Relaxed structures from a DFT study of Ta on W's site in WS2 (P63/mmc)

They can include metastable forms and reference structures, such as a clean host or a free molecule. Learned potentials proposed many of the starting structures, and made any amorphous part.

A periodic cell (S36TaW17, charge +1), relaxed in r2SCAN+rVV10:
54
Lattice="9.5115 0 0 4.7557 8.2372 0 0 0 12.4942" pbc="T T T"
S 1.622 0.901 1.555
S 4.762 0.917 1.565
S 7.901 0.902 1.552
S 3.173 3.663 1.569
S 6.347 3.666 1.57
S 9.517 3.699 1.554
S 4.762 6.41 1.571
S 7.934 6.412 1.568
S 11.101 6.414 1.565
W 3.177 1.823 3.118
W 6.327 1.824 3.117
Ta 9.504 1.825 3.117
W 4.75 4.573 3.116
W 7.925 4.585 3.117
W 11.092 4.586 3.117
W 6.347 7.316 3.117
W 9.508 7.32 3.118
W 12.67 7.314 3.117
S 1.618 0.904 4.681
S 4.761 0.92 4.671
S 7.9 0.904 4.682
S 3.174 3.668 4.665
S 6.345 3.669 4.663
S 9.515 3.702 4.68
S 4.761 6.412 4.662
S 7.931 6.414 4.666
S 11.1 6.416 4.67
S 3.17 1.826 7.815
S 6.341 1.827 7.815
S 9.511 1.827 7.815
S 4.755 4.573 7.816
S 7.926 4.572 7.815
S 11.096 4.573 7.814
S 6.341 7.319 7.816
S 9.511 7.319 7.815
S 12.682 7.319 7.815
W 1.591 0.921 9.371
W 4.762 0.921 9.371
W 7.932 0.921 9.37
W 3.176 3.666 9.37
W 6.347 3.666 9.371
W 9.517 3.666 9.37
W 4.761 6.412 9.37
W 7.932 6.412 9.371
W 11.102 6.412 9.37
S 3.167 1.831 10.926
S 6.339 1.831 10.926
S 9.509 1.832 10.926
S 4.753 4.577 10.925
S 7.925 4.577 10.925
S 11.093 4.578 10.925
S 6.338 7.324 10.926
S 9.509 7.323 10.925
S 12.679 7.324 10.925

A periodic cell (S36TaW17, charge -1), relaxed in r2SCAN+rVV10:
54
Lattice="9.5115 0 0 4.7557 8.2372 0 0 0 12.4942" pbc="T T T"
S 1.617 0.925 1.562
S 4.76 0.938 1.572
S 7.901 0.924 1.562
S 3.174 3.687 1.582
S 6.345 3.688 1.583
S 9.517 3.718 1.563
S 4.761 6.432 1.583
S 7.931 6.432 1.581
S 11.099 6.433 1.574
W 3.18 1.846 3.136
W 6.326 1.847 3.136
Ta 9.507 1.849 3.138
W 4.754 4.596 3.136
W 7.924 4.602 3.137
W 11.096 4.606 3.136
W 6.346 7.337 3.136
W 9.511 7.342 3.136
W 12.671 7.333 3.136
S 1.619 0.925 4.711
S 4.761 0.938 4.7
S 7.9 0.923 4.711
S 3.174 3.686 4.69
S 6.345 3.687 4.69
S 9.516 3.717 4.71
S 4.76 6.431 4.69
S 7.932 6.432 4.691
S 11.099 6.432 4.698
S 3.169 1.83 7.809
S 6.34 1.83 7.809
S 9.51 1.83 7.808
S 4.754 4.576 7.808
S 7.925 4.575 7.808
S 11.095 4.575 7.808
S 6.339 7.321 7.809
S 9.51 7.321 7.809
S 12.681 7.322 7.809
W 1.59 0.919 9.368
W 4.76 0.92 9.368
W 7.931 0.92 9.368
W 3.175 3.665 9.368
W 6.345 3.665 9.368
W 9.516 3.665 9.368
W 4.76 6.41 9.368
W 7.931 6.41 9.367
W 11.101 6.41 9.367
S 3.17 1.829 10.927
S 6.34 1.829 10.927
S 9.511 1.829 10.928
S 4.755 4.575 10.928
S 7.925 4.574 10.927
S 11.096 4.575 10.927
S 6.34 7.32 10.927
S 9.511 7.32 10.927
S 12.681 7.321 10.927

A periodic cell (S36TaW17, atomic moments summing to 0.9 μB), relaxed in r2SCAN+rVV10:
54
Lattice="9.5115 0 0 4.7557 8.2372 0 0 0 12.4942" pbc="T T T"
S 1.613 0.902 1.555
S 4.755 0.916 1.564
S 7.895 0.902 1.554
S 3.168 3.663 1.571
S 6.34 3.665 1.572
S 9.51 3.697 1.554
S 4.755 6.41 1.572
S 7.926 6.411 1.57
S 11.093 6.412 1.565
W 3.172 1.822 3.122
W 6.32 1.823 3.122
Ta 9.499 1.825 3.123
W 4.746 4.573 3.121
W 7.919 4.582 3.122
W 11.088 4.584 3.122
W 6.34 7.315 3.122
W 9.504 7.32 3.122
W 12.664 7.311 3.122
S 1.613 0.902 4.691
S 4.755 0.916 4.68
S 7.893 0.901 4.692
S 3.168 3.665 4.672
S 6.339 3.666 4.671
S 9.51 3.699 4.69
S 4.755 6.409 4.671
S 7.926 6.411 4.673
S 11.093 6.412 4.678
S 3.17 1.829 7.809
S 6.341 1.829 7.809
S 9.511 1.829 7.809
S 4.755 4.575 7.809
S 7.926 4.575 7.809
S 11.096 4.575 7.809
S 6.341 7.321 7.809
S 9.511 7.321 7.809
S 12.682 7.321 7.809
W 1.591 0.921 9.367
W 4.761 0.921 9.367
W 7.932 0.921 9.367
W 3.176 3.666 9.367
W 6.346 3.666 9.367
W 9.517 3.666 9.367
W 4.761 6.412 9.367
W 7.931 6.412 9.367
W 11.102 6.412 9.366
S 3.169 1.831 10.925
S 6.34 1.831 10.925
S 9.51 1.831 10.925
S 4.754 4.577 10.925
S 7.925 4.576 10.924
S 11.095 4.577 10.924
S 6.339 7.322 10.924
S 9.511 7.322 10.924
S 12.68 7.323 10.924

A periodic cell (S76TaW37, atomic moments summing to 0.9 μB), relaxed in r2SCAN+rVV10:
114
Lattice="-11.0967 -8.2372 0 -12.6819 5.4914 0 -6.341 0 -12.4942" pbc="T T T"
S -15.824 -7.341 -10.94
S -23.776 -4.58 -10.929
S -20.609 -4.577 -10.926
S -14.274 -4.579 -10.926
S -17.442 -4.538 -10.94
S -25.355 -1.837 -10.928
S -22.192 -1.832 -10.928
S -19.03 -1.816 -10.928
S -15.856 -1.818 -10.929
S -12.692 -1.835 -10.929
S -9.527 -1.839 -10.929
S -23.787 0.91 -10.929
S -20.615 0.921 -10.928
S -17.443 0.922 -10.929
S -14.271 0.914 -10.931
S -11.112 0.909 -10.929
S -7.963 0.896 -10.941
S -19.028 3.664 -10.926
S -15.846 3.653 -10.928
Ta -17.44 -6.406 -9.368
W -14.251 -6.412 -9.368
W -25.357 -3.667 -9.369
W -22.19 -3.663 -9.369
W -12.69 -3.665 -9.369
W -19.031 -3.64 -9.369
W -15.85 -3.642 -9.369
W -23.774 -0.919 -9.369
W -20.613 -0.904 -9.369
W -17.441 -0.904 -9.369
W -14.27 -0.91 -9.369
W -11.11 -0.92 -9.369
W -7.944 -0.928 -9.369
W -22.205 1.827 -9.369
W -19.027 1.838 -9.369
W -15.851 1.828 -9.369
W -12.689 1.828 -9.369
W -9.532 1.826 -9.369
W -17.427 4.563 -9.369
S -15.824 -7.342 -7.797
S -20.61 -4.578 -7.812
S -14.274 -4.579 -7.812
S -11.106 -4.581 -7.81
S -17.442 -4.538 -7.797
S -25.355 -1.838 -7.81
S -22.192 -1.832 -7.81
S -19.03 -1.816 -7.81
S -15.856 -1.818 -7.809
S -12.692 -1.835 -7.809
S -9.528 -1.839 -7.809
S -20.615 0.922 -7.81
S -17.443 0.922 -7.81
S -14.271 0.914 -7.807
S -11.113 0.909 -7.809
S -7.964 0.895 -7.797
S -19.028 3.663 -7.813
S -15.846 3.653 -7.81
S -12.679 3.657 -7.809
S -17.436 -6.406 -4.686
S -14.266 -6.406 -4.685
S -11.096 -6.406 -4.684
S -22.192 -3.659 -4.685
S -19.022 -3.66 -4.685
S -15.851 -3.661 -4.685
S -12.681 -3.66 -4.684
S -9.511 -3.66 -4.684
S -20.607 -0.914 -4.685
S -17.436 -0.915 -4.685
S -14.266 -0.915 -4.684
S -11.095 -0.914 -4.684
S -7.925 -0.915 -4.685
S -4.755 -0.914 -4.685
S -19.022 1.832 -4.685
S -15.851 1.831 -4.685
S -12.681 1.832 -4.684
S -9.51 1.832 -4.685
S -14.266 4.578 -4.685
W -12.682 -7.322 -3.123
W -20.609 -4.576 -3.124
W -17.438 -4.576 -3.124
W -14.267 -4.576 -3.124
W -11.097 -4.576 -3.123
W -7.926 -4.576 -3.124
W -22.194 -1.83 -3.123
W -19.023 -1.831 -3.124
W -15.853 -1.831 -3.124
W -12.682 -1.831 -3.123
W -9.511 -1.831 -3.124
W -6.341 -1.83 -3.124
W -17.438 0.915 -3.124
W -14.267 0.915 -3.123
W -11.097 0.915 -3.123
W -7.926 0.915 -3.125
W -4.755 0.915 -3.124
W -15.852 3.661 -3.124
W -12.682 3.662 -3.123
S -14.267 -6.406 -1.562
S -11.096 -6.406 -1.561
S -22.193 -3.66 -1.562
S -19.022 -3.66 -1.563
S -15.852 -3.661 -1.562
S -12.682 -3.661 -1.562
S -9.511 -3.661 -1.562
S -6.34 -3.661 -1.562
S -20.607 -0.915 -1.562
S -17.437 -0.915 -1.563
S -14.267 -0.915 -1.563
S -11.096 -0.915 -1.562
S -7.926 -0.914 -1.563
S -4.755 -0.914 -1.563
S -15.852 1.831 -1.563
S -12.682 1.831 -1.562
S -9.511 1.831 -1.563
S -6.34 1.831 -1.563
S -14.267 4.577 -1.562

A periodic cell (S76TaW37, charge -1), relaxed in r2SCAN+rVV10:
114
Lattice="-11.0967 -8.2372 0 -12.6819 5.4914 0 -6.341 0 -12.4942" pbc="T T T"
S -15.82 -7.322 -10.936
S -23.773 -4.56 -10.921
S -20.606 -4.558 -10.919
S -14.267 -4.559 -10.919
S -17.437 -4.522 -10.936
S -25.353 -1.816 -10.922
S -22.188 -1.812 -10.921
S -19.024 -1.801 -10.922
S -15.85 -1.802 -10.923
S -12.685 -1.814 -10.921
S -9.519 -1.819 -10.922
S -23.781 0.93 -10.921
S -20.609 0.939 -10.921
S -17.436 0.938 -10.921
S -14.266 0.934 -10.923
S -11.104 0.93 -10.923
S -7.957 0.915 -10.937
S -19.022 3.68 -10.919
S -15.843 3.674 -10.922
Ta -17.436 -6.387 -9.36
W -14.249 -6.39 -9.36
W -25.355 -3.645 -9.36
W -22.189 -3.642 -9.36
W -19.028 -3.626 -9.36
W -15.844 -3.626 -9.36
W -12.682 -3.643 -9.36
W -23.771 -0.9 -9.36
W -20.606 -0.888 -9.36
W -17.435 -0.889 -9.36
W -14.266 -0.892 -9.359
W -11.101 -0.899 -9.359
W -7.935 -0.91 -9.36
W -22.199 1.847 -9.36
W -15.846 1.848 -9.359
W -12.683 1.847 -9.359
W -9.525 1.848 -9.36
W -19.021 1.852 -9.359
W -17.426 4.581 -9.36
S -15.82 -7.321 -7.784
S -20.606 -4.558 -7.8
S -14.267 -4.559 -7.801
S -11.098 -4.561 -7.798
S -17.436 -4.522 -7.784
S -25.352 -1.816 -7.797
S -22.187 -1.812 -7.798
S -19.023 -1.801 -7.797
S -15.85 -1.802 -7.797
S -12.684 -1.814 -7.798
S -9.519 -1.818 -7.797
S -20.609 0.939 -7.798
S -17.436 0.938 -7.798
S -14.265 0.934 -7.796
S -11.104 0.93 -7.797
S -7.956 0.915 -7.783
S -19.022 3.681 -7.801
S -15.843 3.674 -7.797
S -12.676 3.678 -7.798
S -17.437 -6.406 -4.685
S -14.266 -6.406 -4.683
S -11.096 -6.406 -4.682
S -22.193 -3.66 -4.683
S -19.023 -3.661 -4.683
S -15.852 -3.661 -4.683
S -12.681 -3.661 -4.683
S -9.511 -3.661 -4.683
S -20.608 -0.915 -4.683
S -17.437 -0.915 -4.683
S -14.266 -0.915 -4.683
S -11.096 -0.915 -4.683
S -7.925 -0.915 -4.683
S -4.755 -0.915 -4.683
S -19.022 1.831 -4.683
S -15.852 1.831 -4.683
S -12.681 1.831 -4.683
S -9.511 1.832 -4.683
S -14.266 4.577 -4.683
W -12.682 -7.321 -3.12
W -20.609 -4.576 -3.12
W -17.438 -4.576 -3.122
W -14.267 -4.576 -3.121
W -11.097 -4.576 -3.12
W -7.926 -4.576 -3.121
W -22.193 -1.83 -3.12
W -19.023 -1.831 -3.121
W -15.852 -1.831 -3.121
W -12.682 -1.831 -3.121
W -9.511 -1.831 -3.121
W -6.341 -1.83 -3.121
W -17.438 0.915 -3.121
W -14.267 0.915 -3.121
W -11.097 0.915 -3.121
W -7.926 0.915 -3.122
W -4.755 0.916 -3.122
W -15.852 3.661 -3.121
W -12.682 3.661 -3.121
S -14.266 -6.405 -1.558
S -11.096 -6.406 -1.557
S -22.193 -3.66 -1.558
S -19.022 -3.66 -1.559
S -15.852 -3.661 -1.559
S -12.681 -3.66 -1.558
S -9.51 -3.66 -1.558
S -6.34 -3.66 -1.558
S -20.607 -0.914 -1.558
S -17.437 -0.915 -1.559
S -14.266 -0.915 -1.559
S -11.096 -0.915 -1.559
S -7.925 -0.914 -1.559
S -4.754 -0.914 -1.559
S -15.851 1.831 -1.559
S -12.681 1.831 -1.558
S -9.51 1.831 -1.559
S -6.34 1.831 -1.56
S -14.266 4.577 -1.558

A periodic cell (S36TaW17, charge +1), relaxed in HSE06:
54
Lattice="9.5115 0 0 4.7557 8.2372 0 0 0 12.4942" pbc="T T T"
S 1.621 0.9 1.565
S 4.761 0.916 1.575
S 7.9 0.901 1.562
S 3.172 3.662 1.579
S 6.346 3.665 1.58
S 9.516 3.697 1.563
S 4.761 6.409 1.581
S 7.933 6.411 1.578
S 11.099 6.413 1.575
W 3.177 1.823 3.118
W 6.327 1.824 3.117
Ta 9.504 1.825 3.117
W 4.75 4.573 3.116
W 7.925 4.585 3.117
W 11.092 4.586 3.117
W 6.347 7.316 3.117
W 9.508 7.32 3.118
W 12.67 7.314 3.117
S 1.617 0.903 4.671
S 4.76 0.919 4.66
S 7.899 0.903 4.672
S 3.172 3.667 4.654
S 6.344 3.668 4.653
S 9.514 3.701 4.67
S 4.76 6.411 4.652
S 7.93 6.413 4.656
S 11.099 6.415 4.66
S 3.171 1.827 7.825
S 6.342 1.827 7.825
S 9.513 1.828 7.825
S 4.756 4.574 7.826
S 7.927 4.573 7.825
S 11.097 4.574 7.824
S 6.342 7.32 7.826
S 9.512 7.32 7.825
S 12.683 7.32 7.825
W 1.591 0.921 9.371
W 4.761 0.92 9.371
W 7.932 0.921 9.37
W 3.176 3.666 9.37
W 6.347 3.666 9.371
W 9.517 3.666 9.37
W 4.761 6.412 9.37
W 7.932 6.412 9.371
W 11.102 6.412 9.37
S 3.169 1.833 10.916
S 6.34 1.832 10.916
S 9.51 1.833 10.915
S 4.754 4.578 10.915
S 7.926 4.578 10.915
S 11.094 4.579 10.915
S 6.339 7.325 10.915
S 9.511 7.324 10.915
S 12.68 7.325 10.915

A periodic cell (S36TaW17, net moment 1 μB), relaxed in HSE06:
54
Lattice="9.5115 0 0 4.7557 8.2372 0 0 0 12.4942" pbc="T T T"
S 1.612 0.901 1.565
S 4.754 0.915 1.574
S 7.894 0.901 1.564
S 3.166 3.662 1.581
S 6.339 3.664 1.582
S 9.509 3.696 1.564
S 4.754 6.409 1.582
S 7.925 6.41 1.58
S 11.092 6.411 1.575
W 3.172 1.822 3.122
W 6.32 1.824 3.122
Ta 9.499 1.825 3.123
W 4.746 4.573 3.121
W 7.919 4.582 3.122
W 11.088 4.584 3.122
W 6.34 7.315 3.122
W 9.504 7.32 3.122
W 12.664 7.311 3.122
S 1.612 0.901 4.68
S 4.754 0.915 4.67
S 7.892 0.9 4.682
S 3.167 3.664 4.662
S 6.338 3.665 4.661
S 9.509 3.698 4.68
S 4.753 6.408 4.66
S 7.925 6.41 4.663
S 11.092 6.411 4.668
S 3.171 1.83 7.819
S 6.342 1.83 7.819
S 9.513 1.83 7.819
S 4.756 4.576 7.819
S 7.927 4.576 7.819
S 11.097 4.575 7.819
S 6.342 7.322 7.82
S 9.512 7.322 7.82
S 12.683 7.322 7.819
W 1.59 0.921 9.367
W 4.761 0.921 9.367
W 7.932 0.921 9.367
W 3.176 3.666 9.367
W 6.346 3.666 9.367
W 9.517 3.666 9.367
W 4.761 6.412 9.367
W 7.931 6.412 9.367
W 11.102 6.412 9.366
S 3.17 1.832 10.915
S 6.341 1.832 10.915
S 9.511 1.832 10.915
S 4.756 4.578 10.914
S 7.926 4.577 10.914
S 11.096 4.578 10.914
S 6.34 7.324 10.914
S 9.512 7.323 10.914
S 12.682 7.324 10.914

A periodic cell (S36TaW17, charge -1), relaxed in HSE06:
54
Lattice="9.5115 0 0 4.7557 8.2372 0 0 0 12.4942" pbc="T T T"
S 1.616 0.924 1.572
S 4.759 0.937 1.583
S 7.9 0.923 1.572
S 3.173 3.685 1.592
S 6.344 3.686 1.593
S 9.515 3.717 1.573
S 4.759 6.431 1.593
S 7.93 6.431 1.591
S 11.098 6.432 1.584
W 3.18 1.846 3.136
W 6.327 1.847 3.136
Ta 9.507 1.849 3.138
W 4.754 4.596 3.136
W 7.924 4.603 3.137
W 11.096 4.606 3.136
W 6.346 7.337 3.136
W 9.511 7.342 3.136
W 12.672 7.333 3.136
S 1.617 0.924 4.701
S 4.759 0.937 4.69
S 7.899 0.922 4.701
S 3.173 3.685 4.68
S 6.344 3.686 4.68
S 9.515 3.716 4.7
S 4.759 6.43 4.68
S 7.931 6.431 4.681
S 11.098 6.431 4.688
S 3.171 1.831 7.819
S 6.341 1.831 7.819
S 9.511 1.831 7.818
S 4.756 4.577 7.818
S 7.926 4.576 7.818
S 11.096 4.576 7.818
S 6.341 7.322 7.819
S 9.511 7.322 7.819
S 12.682 7.322 7.819
W 1.589 0.919 9.368
W 4.76 0.919 9.368
W 7.931 0.919 9.368
W 3.175 3.665 9.368
W 6.345 3.665 9.368
W 9.516 3.665 9.368
W 4.76 6.41 9.368
W 7.931 6.41 9.367
W 11.101 6.41 9.367
S 3.171 1.83 10.917
S 6.342 1.83 10.917
S 9.512 1.83 10.918
S 4.756 4.576 10.918
S 7.927 4.576 10.916
S 11.097 4.576 10.917
S 6.341 7.321 10.916
S 9.512 7.321 10.916
S 12.682 7.322 10.917

A periodic cell (S36TaW17, charge +1), relaxed in DD-RSH-CAM:
54
Lattice="9.5115 0 0 4.7557 8.2372 0 0 0 12.4942" pbc="T T T"
S 1.621 0.9 1.562
S 4.761 0.917 1.574
S 7.899 0.901 1.56
S 3.173 3.663 1.577
S 6.346 3.666 1.579
S 9.515 3.7 1.561
S 4.761 6.41 1.58
S 7.933 6.412 1.577
S 11.1 6.413 1.574
W 3.177 1.823 3.119
W 6.328 1.825 3.118
Ta 9.504 1.825 3.118
W 4.749 4.572 3.117
W 7.924 4.585 3.117
W 11.092 4.586 3.117
W 6.347 7.315 3.118
W 9.509 7.321 3.118
W 12.671 7.314 3.118
S 1.619 0.903 4.675
S 4.761 0.919 4.662
S 7.899 0.903 4.676
S 3.172 3.666 4.658
S 6.345 3.669 4.656
S 9.515 3.703 4.673
S 4.76 6.411 4.656
S 7.932 6.414 4.659
S 11.099 6.415 4.661
S 3.171 1.827 7.822
S 6.341 1.827 7.822
S 9.512 1.828 7.821
S 4.756 4.574 7.822
S 7.927 4.573 7.822
S 11.097 4.573 7.821
S 6.342 7.32 7.822
S 9.512 7.32 7.822
S 12.682 7.32 7.821
W 1.591 0.921 9.37
W 4.761 0.92 9.37
W 7.932 0.92 9.37
W 3.175 3.666 9.37
W 6.347 3.666 9.37
W 9.517 3.666 9.369
W 4.761 6.412 9.37
W 7.932 6.412 9.37
W 11.102 6.412 9.369
S 3.168 1.832 10.918
S 6.34 1.832 10.918
S 9.51 1.832 10.918
S 4.754 4.578 10.917
S 7.925 4.578 10.917
S 11.094 4.578 10.917
S 6.339 7.324 10.918
S 9.51 7.323 10.918
S 12.68 7.324 10.917

A periodic cell (S36TaW17, net moment 1 μB), relaxed in DD-RSH-CAM:
54
Lattice="9.5115 0 0 4.7557 8.2372 0 0 0 12.4942" pbc="T T T"
S 1.613 0.9 1.561
S 4.754 0.916 1.573
S 7.893 0.9 1.56
S 3.167 3.663 1.579
S 6.339 3.665 1.579
S 9.509 3.698 1.561
S 4.754 6.408 1.58
S 7.925 6.411 1.578
S 11.093 6.412 1.574
W 3.172 1.823 3.122
W 6.321 1.825 3.122
Ta 9.5 1.825 3.122
W 4.745 4.572 3.121
W 7.917 4.583 3.122
W 11.088 4.585 3.121
W 6.34 7.313 3.122
W 9.504 7.32 3.122
W 12.666 7.311 3.122
S 1.613 0.9 4.683
S 4.755 0.916 4.67
S 7.892 0.9 4.683
S 3.167 3.663 4.664
S 6.338 3.666 4.663
S 9.509 3.699 4.682
S 4.754 6.408 4.663
S 7.926 6.411 4.665
S 11.093 6.412 4.669
S 3.171 1.83 7.817
S 6.341 1.83 7.817
S 9.512 1.83 7.816
S 4.756 4.576 7.817
S 7.926 4.576 7.817
S 11.097 4.575 7.817
S 6.341 7.322 7.817
S 9.512 7.322 7.817
S 12.682 7.322 7.817
W 1.59 0.92 9.367
W 4.761 0.92 9.367
W 7.931 0.92 9.367
W 3.175 3.666 9.367
W 6.346 3.666 9.367
W 9.517 3.666 9.367
W 4.761 6.412 9.367
W 7.931 6.412 9.367
W 11.102 6.412 9.367
S 3.17 1.831 10.918
S 6.341 1.831 10.917
S 9.511 1.831 10.918
S 4.755 4.577 10.917
S 7.926 4.577 10.917
S 11.096 4.577 10.917
S 6.34 7.323 10.917
S 9.511 7.323 10.917
S 12.681 7.323 10.917

A periodic cell (S36TaW17, charge -1), relaxed in DD-RSH-CAM:
54
Lattice="9.5115 0 0 4.7557 8.2372 0 0 0 12.4942" pbc="T T T"
S 1.618 0.924 1.566
S 4.76 0.938 1.578
S 7.899 0.922 1.566
S 3.174 3.686 1.587
S 6.344 3.687 1.587
S 9.516 3.718 1.566
S 4.76 6.43 1.587
S 7.93 6.432 1.586
S 11.098 6.433 1.58
W 3.181 1.847 3.134
W 6.326 1.849 3.134
Ta 9.508 1.848 3.134
W 4.754 4.596 3.134
W 7.922 4.603 3.134
W 11.098 4.607 3.134
W 6.344 7.335 3.134
W 9.511 7.343 3.134
W 12.673 7.332 3.134
S 1.619 0.924 4.702
S 4.76 0.937 4.689
S 7.899 0.922 4.702
S 3.174 3.685 4.68
S 6.344 3.686 4.68
S 9.516 3.718 4.701
S 4.76 6.43 4.681
S 7.931 6.431 4.681
S 11.099 6.432 4.688
S 3.17 1.83 7.819
S 6.341 1.831 7.819
S 9.511 1.83 7.819
S 4.755 4.576 7.819
S 7.926 4.576 7.819
S 11.096 4.576 7.819
S 6.34 7.322 7.819
S 9.511 7.322 7.819
S 12.682 7.322 7.819
W 1.59 0.919 9.37
W 4.76 0.919 9.37
W 7.931 0.919 9.37
W 3.175 3.665 9.37
W 6.345 3.665 9.37
W 9.516 3.665 9.37
W 4.76 6.41 9.37
W 7.93 6.411 9.37
W 11.101 6.411 9.37
S 3.17 1.83 10.922
S 6.341 1.83 10.922
S 9.511 1.829 10.922
S 4.756 4.575 10.922
S 7.926 4.575 10.921
S 11.097 4.575 10.921
S 6.341 7.321 10.921
S 9.511 7.321 10.921
S 12.682 7.321 10.922
